Relaxed structures: WRuO4

In WRuO4, every Ru atom was replaced by Ti, Mo or Hf. Each began in the structure of WRuO4, and the atoms and the lattice relaxed within its symmetry.

WRuO4 (Cmmm), relaxed in PBE (VASP):
{"group": "Cmmm", "cell": {"a": 6.812, "b": 6.905, "c": 2.834}, "sites": [["O", "4g", 0.2154, 0.5, 0], ["O", "4j", 0, 0.2066, 0.5], ["Ru", "2c", 0, 0.5, 0.5], ["W", "2a", 0, 0, 0]]}

WHfO4 (Cmmm), held on the lattice of WRuO4, relaxed in PBE (VASP):
{"group": "Cmmm", "cell": {"a": 6.812, "b": 6.905, "c": 2.834}, "sites": [["Hf", "2c", 0, 0.5, 0.5], ["O", "4g", 0.2143, 0.5, 0], ["O", "4j", 0, 0.2072, 0.5], ["W", "2a", 0, 0, 0]]}
